Relaxed structures: Si6CGe5

One point defect at a time was put into Si6CGe5: Ge-on-Si antisite (site 2 of 6); Ge vacancy (site 1 of 5); Ge vacancy (site 4 of 5). The perfect cell has 36 atoms. Its lattice was held, and the atoms relaxed.

A neutral Ge-on-Si antisite (site 2 of 6) in Si6CGe5 (P3m1), 36-atom cell, relaxed in PBE (GPAW):
{"group": "P31m", "cell": {"a": 6.662, "c": 18.877}, "sites": [["C", "3c", 0, 0.6674, 0.2876], ["Ge", "1a", 0, 0, 0.4439], ["Ge", "1a", 0, 0, 0.8376], ["Ge", "1a", 0, 0, 0.9681], ["Ge", "2b", "1/3", "2/3", 0.4441], ["Ge", "2b", "1/3", "2/3", 0.9656], ["Ge", "3c", 0, 0.3329, 0.6173], ["Ge", "3c", 0, 0.3339, 0.1397], ["Ge", "3c", 0, 0.6611, 0.7907], ["Si", "1a", 0, 0, 0.3162], ["Si", "2b", "1/3", "2/3", 0.3162], ["Si", "2b", "1/3", "2/3", 0.8374], ["Si", "3c", 0, 0.333, 0.4891], ["Si", "3c", 0, 0.3345, 0.012], ["Si", "3c", 0, 0.666, 0.6627], ["Si", "3c", 0, 0.667, 0.1866]]}

A neutral Ge vacancy (site 1 of 5) in Si6CGe5 (P3m1), 36-atom cell, relaxed in PBE (GPAW):
{"group": "P31m", "cell": {"a": 6.662, "c": 18.877}, "sites": [["C", "3c", 0, 0.6555, 0.2849], ["Ge", "1a", 0, 0, 0.4447], ["Ge", "2b", "1/3", "2/3", 0.4436], ["Ge", "2b", "1/3", "2/3", 0.968], ["Ge", "3c", 0, 0.3299, 0.1328], ["Ge", "3c", 0, 0.3344, 0.62], ["Ge", "3c", 0, 0.6772, 0.7965], ["Si", "1a", 0, 0, 0.3149], ["Si", "1a", 0, 0, 0.8563], ["Si", "2b", "1/3", "2/3", 0.3145], ["Si", "2b", "1/3", "2/3", 0.8394], ["Si", "3c", 0, 0.2681, 0.0043], ["Si", "3c", 0, 0.3345, 0.4903], ["Si", "3c", 0, 0.6669, 0.1835], ["Si", "3c", 0, 0.669, 0.6668]]}

A neutral Ge vacancy (site 4 of 5) in Si6CGe5 (P3m1), 36-atom cell, relaxed in PBE (GPAW):
{"group": "P31m", "cell": {"a": 6.662, "c": 18.877}, "sites": [["C", "3c", 0, 0.5561, 0.2806], ["Ge", "1a", 0, 0, 0.96], ["Ge", "2b", "1/3", "2/3", 0.4376], ["Ge", "2b", "1/3", "2/3", 0.9635], ["Ge", "3c", 0, 0.3282, 0.1385], ["Ge", "3c", 0, 0.3328, 0.6124], ["Ge", "3c", 0, 0.6656, 0.7873], ["Si", "1a", 0, 0, 0.447], ["Si", "1a", 0, 0, 0.8317], ["Si", "2b", "1/3", "2/3", 0.3087], ["Si", "2b", "1/3", "2/3", 0.8342], ["Si", "3c", 0, 0.3297, 0.0089], ["Si", "3c", 0, 0.331, 0.4829], ["Si", "3c", 0, 0.6619, 0.1906], ["Si", "3c", 0, 0.6667, 0.6583]]}
